Ca3Mn2Al7 (R-3m)

The starting structure is that of Ca3Cu2Al7 (R-3m), with Cu replaced by Mn.

Method
VASP relaxed the atoms and the lattice in PBE, with PBE PAW potentials (Al, Ca_pv, Mn_pv), a 520 eV cutoff, Gaussian smearing of 0.1 eV and 5×5×5 k-points along the computed cell's own vectors. The spins are collinear and spin–orbit coupling is left out, so no moment has an orbital part. An atom's moment is the part within a sphere round it, so the atoms' moments needn't add up to the cell's. In a test, such moments on V to Ni lay typically 0.2 to 0.4 μB from measured ordered moments. In a test, a search of spin orders like the one below ended with antiparallel spins for three in four known antiferromagnets, and with parallel ones for seven in eight ferromagnets.

Computing times, on virtual CPUs of a shared Intel Xeon server
Method | k-points | Work | Runs | Total CPU time
PBE (VASP) | 5×5×5 | 1 cell of 24 atoms, relaxed | 7 | 3.8 h
A total includes any relaxation, mostly from another method's geometry, and further runs for band edges, spin states, other properties or references, whose cells and meshes can differ.

The PBE formation energy is against the pure elements, each relaxed by the same method, and has no fitted corrections. In a test on known compounds, such values lay typically 0.05 eV per atom from measured enthalpies, and over 0.18 in one case of ten. It doesn't show whether the crystal is stable against other compounds.

Structure
The crystal is trigonal (R-3m). Its 24-atom cell in JSON:
{"lattice_angstrom": [[2.7859, -4.8253, 0.0], [-2.7859, -4.8253, 0.0], [0.0, -3.2169, -17.5814]], "species": ["Al", "Al", "Al", "Al", "Al", "Al", "Al", "Al", "Al", "Al", "Al", "Al", "Al", "Al", "Ca", "Ca", "Ca", "Ca", "Ca", "Ca", "Mn", "Mn", "Mn", "Mn"], "fractional": [[0.75, 0.75, 0.75], [0.0399, 0.5384, 0.8833], [0.5384, 0.5384, 0.8833], [0.5384, 0.0399, 0.8833], [0.9616, 0.4601, 0.6167], [0.4601, 0.9616, 0.6167], [0.9616, 0.9616, 0.6167], [0.25, 0.25, 0.25], [0.5399, 0.0384, 0.3833], [0.0384, 0.0384, 0.3833], [0.0384, 0.5399, 0.3833], [0.4616, 0.9601, 0.1167], [0.9601, 0.4616, 0.1167], [0.4616, 0.4616, 0.1167], [0.0, 0.0, 0.0], [0.0721, 0.0721, 0.7838], [0.4279, 0.4279, 0.7162], [0.5, 0.5, 0.5], [0.5721, 0.5721, 0.2838], [0.9279, 0.9279, 0.2162], [0.667, 0.667, 0.9991], [0.833, 0.833, 0.5009], [0.167, 0.167, 0.4991], [0.333, 0.333, 0.0009]]}

Spin moments in μB, in the same order of atoms:
PBE: 0.00 −0.02 −0.02 −0.02 0.02 0.02 0.02 0.00 0.02 0.02 0.02 −0.02 −0.02 −0.02 0.00 0.05 −0.05 0.00 −0.05 0.05 3.02 −3.02 −3.02 3.02

Results
Property | Method and value
Net spin moment of the 24-atom cell | PBE gives 0.00 μB
Formation energy | PBE gives −0.242 eV/atom
Volume | PBE gives 19.70 Å³ per atom

In PBE the state given has antiparallel spins that cancel, and no gap or one of under 0.1 eV. Its spins started with sizes of 4 μB on Mn. The cell was doubled to hold this order. The crystal was first relaxed from a start with parallel spins, and two other patterns of signs were then tried at that geometry. The lower lay 39 meV per atom of Mn below the first state, so it was relaxed in its turn and is the one given. The first had parallel spins, with a net moment of 12.43 μB for this cell. An order that wasn't tried may lie lower. The relaxation kept the symmetry of the atoms and their starting spins. Any distortions of under 0.02 Å were then averaged out.